Relaxed structures: AlVO4

In AlVO4, a fraction x of the Al atoms was replaced by Ga. Every composition used one cell of 12 atoms with 2 of these sites, and the atoms and the lattice relaxed.

AlVO4 (C2/m), relaxed in HSE06 (our DFT code):
{"group": "C2/m", "cell": {"a": 11.61, "b": 3.59, "c": 6.392, "beta": 107.74}, "sites": [["Al", "4i", 0.2056, 0, 0.3188], ["O", "4i", 0.0498, 0, 0.342], ["O", "4i", 0.1335, 0.5, 0.6996], ["O", "4i", 0.1405, 0, 0.0081], ["O", "4i", 0.2395, 0.5, 0.3531], ["V", "4i", 0.1016, 0, 0.7424]]}

AlVO4 (C2/m), relaxed in AM05 (VASP):
{"group": "C2/m", "cell": {"a": 11.72, "b": 3.616, "c": 6.368, "beta": 107.86}, "sites": [["Al", "4i", 0.2052, 0, 0.3177], ["O", "4i", 0.0519, 0, 0.3485], ["O", "4i", 0.1337, 0.5, 0.6965], ["O", "4i", 0.1404, 0, 0.0083], ["O", "4i", 0.2384, 0.5, 0.3523], ["V", "4i", 0.1014, 0, 0.7355]]}

AlVO4 (C2/m), relaxed in r2SCAN+rVV10 (our DFT code):
{"group": "C2/m", "cell": {"a": 11.645, "b": 3.597, "c": 6.346, "beta": 107.88}, "sites": [["Al", "4i", 0.2053, 0, 0.3176], ["O", "4i", 0.052, 0, 0.3482], ["O", "4i", 0.133, 0.5, 0.6963], ["O", "4i", 0.1402, 0, 0.0085], ["O", "4i", 0.2381, 0.5, 0.3517], ["V", "4i", 0.101, 0, 0.7372]]}

AlVO4 (C2/m), relaxed in r2SCAN-L (VASP):
{"group": "C2/m", "cell": {"a": 11.704, "b": 3.613, "c": 6.349, "beta": 107.87}, "sites": [["Al", "4i", 0.2052, 0, 0.3173], ["O", "4i", 0.053, 0, 0.3504], ["O", "4i", 0.1337, 0.5, 0.6961], ["O", "4i", 0.1401, 0, 0.0088], ["O", "4i", 0.2379, 0.5, 0.3518], ["V", "4i", 0.1009, 0, 0.7348]]}

AlVO4 (C2/m), relaxed in HSE12 (our DFT code):
{"group": "C2/m", "cell": {"a": 11.572, "b": 3.582, "c": 6.378, "beta": 107.72}, "sites": [["Al", "4i", 0.2055, 0, 0.3188], ["O", "4i", 0.0497, 0, 0.342], ["O", "4i", 0.1336, 0.5, 0.6999], ["O", "4i", 0.1403, 0, 0.0077], ["O", "4i", 0.2397, 0.5, 0.353], ["V", "4i", 0.1018, 0, 0.7426]]}

AlVO4 (C2/m), relaxed in WC (SIESTA):
{"group": "C2/m", "cell": {"a": 11.731, "b": 3.621, "c": 6.354, "beta": 107.95}, "sites": [["Al", "4i", 0.2052, 0, 0.3171], ["O", "4i", 0.0522, 0, 0.3502], ["O", "4i", 0.1324, 0.5, 0.6937], ["O", "4i", 0.1405, 0, 0.0066], ["O", "4i", 0.2376, 0.5, 0.3506], ["V", "4i", 0.101, 0, 0.7335]]}

AlGaV2O8 (Cm), relaxed in AM05 (VASP):
{"group": "Cm", "cell": {"a": 11.896, "b": 3.624, "c": 6.463, "beta": 107.65}, "sites": [["Al", "2a", 0.2959, 0.5, 0.6869], ["Ga", "2a", 0.1999, 0, 0.3111], ["O", "2a", 0.049, 0, 0.3543], ["O", "2a", 0.1338, 0.5, 0.6925], ["O", "2a", 0.1375, 0, 0.9991], ["O", "2a", 0.2455, 0.5, 0.3585], ["O", "2a", 0.2621, 0, 0.6565], ["O", "2a", 0.3603, 0.5, 0.9932], ["O", "2a", 0.3706, 0, 0.3001], ["O", "2a", 0.4485, 0.5, 0.6559], ["V", "2a", 0.0992, 0, 0.7302], ["V", "2a", 0.3977, 0.5, 0.2618]]}

AlGaV2O8 (Cm), relaxed in r2SCAN+rVV10 (our DFT code):
{"group": "Cm", "cell": {"a": 11.813, "b": 3.609, "c": 6.433, "beta": 107.67}, "sites": [["Al", "2a", 0.2958, 0.5, 0.6871], ["Ga", "2a", 0.2006, 0, 0.3118], ["O", "2a", 0.0491, 0, 0.3534], ["O", "2a", 0.133, 0.5, 0.6921], ["O", "2a", 0.1375, 0, 0.9994], ["O", "2a", 0.2447, 0.5, 0.3576], ["O", "2a", 0.2626, 0, 0.6569], ["O", "2a", 0.3602, 0.5, 0.9931], ["O", "2a", 0.3712, 0, 0.3008], ["O", "2a", 0.4483, 0.5, 0.6556], ["V", "2a", 0.0989, 0, 0.7317], ["V", "2a", 0.3981, 0.5, 0.2606]]}

AlGaV2O8 (Cm), relaxed in r2SCAN-L (VASP):
{"group": "Cm", "cell": {"a": 11.89, "b": 3.626, "c": 6.454, "beta": 107.67}, "sites": [["Al", "2a", 0.2961, 0.5, 0.6878], ["Ga", "2a", 0.1998, 0, 0.3104], ["O", "2a", 0.0495, 0, 0.3561], ["O", "2a", 0.1339, 0.5, 0.6917], ["O", "2a", 0.1371, 0, 0.9989], ["O", "2a", 0.2452, 0.5, 0.3585], ["O", "2a", 0.2627, 0, 0.6572], ["O", "2a", 0.3602, 0.5, 0.993], ["O", "2a", 0.371, 0, 0.3004], ["O", "2a", 0.4476, 0.5, 0.654], ["V", "2a", 0.0989, 0, 0.7293], ["V", "2a", 0.3979, 0.5, 0.2626]]}

AlGaV2O8 (Cm), relaxed in HSE12 (our DFT code):
{"group": "Cm", "cell": {"a": 11.74, "b": 3.592, "c": 6.489, "beta": 107.47}, "sites": [["Al", "2a", 0.2956, 0.5, 0.6861], ["Ga", "2a", 0.2009, 0, 0.3138], ["O", "2a", 0.0461, 0, 0.3449], ["O", "2a", 0.1334, 0.5, 0.696], ["O", "2a", 0.1385, 0, 0.9996], ["O", "2a", 0.2467, 0.5, 0.3598], ["O", "2a", 0.2609, 0, 0.6555], ["O", "2a", 0.3597, 0.5, 0.9929], ["O", "2a", 0.3699, 0, 0.2954], ["O", "2a", 0.4512, 0.5, 0.6639], ["V", "2a", 0.1, 0, 0.739], ["V", "2a", 0.3971, 0.5, 0.2533]]}

AlGaV2O8 (Cm), relaxed in WC (SIESTA):
{"group": "Cm", "cell": {"a": 11.929, "b": 3.632, "c": 6.452, "beta": 107.71}, "sites": [["Al", "2a", 0.2959, 0.5, 0.6877], ["Ga", "2a", 0.1993, 0, 0.3097], ["O", "2a", 0.0491, 0, 0.3571], ["O", "2a", 0.1327, 0.5, 0.6893], ["O", "2a", 0.1372, 0, 0.9963], ["O", "2a", 0.2459, 0.5, 0.3579], ["O", "2a", 0.2627, 0, 0.6583], ["O", "2a", 0.3603, 0.5, 0.9954], ["O", "2a", 0.3721, 0, 0.303], ["O", "2a", 0.4483, 0.5, 0.6541], ["V", "2a", 0.0986, 0, 0.7272], ["V", "2a", 0.3979, 0.5, 0.2642]]}

GaVO4 (C2/m), relaxed in AM05 (VASP):
{"group": "C2/m", "cell": {"a": 12.109, "b": 3.62, "c": 6.549, "beta": 107.57}, "sites": [["Ga", "4i", 0.1982, 0, 0.3066], ["O", "4i", 0.0494, 0, 0.352], ["O", "4i", 0.1289, 0.5, 0.6947], ["O", "4i", 0.1355, 0, 0.997], ["O", "4i", 0.2449, 0.5, 0.3482], ["V", "4i", 0.0994, 0, 0.7316]]}

GaVO4 (C2/m), relaxed in r2SCAN+rVV10 (our DFT code):
{"group": "C2/m", "cell": {"a": 12.008, "b": 3.611, "c": 6.511, "beta": 107.58}, "sites": [["Ga", "4i", 0.1992, 0, 0.3072], ["O", "4i", 0.0495, 0, 0.3515], ["O", "4i", 0.1283, 0.5, 0.6939], ["O", "4i", 0.136, 0, 0.9973], ["O", "4i", 0.244, 0.5, 0.3479], ["V", "4i", 0.0993, 0, 0.7327]]}

GaVO4 (C2/m), relaxed in HSE12 (our DFT code):
{"group": "C2/m", "cell": {"a": 11.932, "b": 3.59, "c": 6.599, "beta": 107.36}, "sites": [["Ga", "4i", 0.1993, 0, 0.3087], ["O", "4i", 0.046, 0, 0.3407], ["O", "4i", 0.1295, 0.5, 0.7003], ["O", "4i", 0.1373, 0, 0.9984], ["O", "4i", 0.2459, 0.5, 0.3499], ["V", "4i", 0.1007, 0, 0.7423]]}

GaVO4 (C2/m), relaxed in WC (SIESTA):
{"group": "C2/m", "cell": {"a": 12.179, "b": 3.628, "c": 6.53, "beta": 107.65}, "sites": [["Ga", "4i", 0.1976, 0, 0.3054], ["O", "4i", 0.0497, 0, 0.3555], ["O", "4i", 0.1274, 0.5, 0.6912], ["O", "4i", 0.1348, 0, 0.9938], ["O", "4i", 0.2458, 0.5, 0.348], ["V", "4i", 0.0988, 0, 0.7277]]}
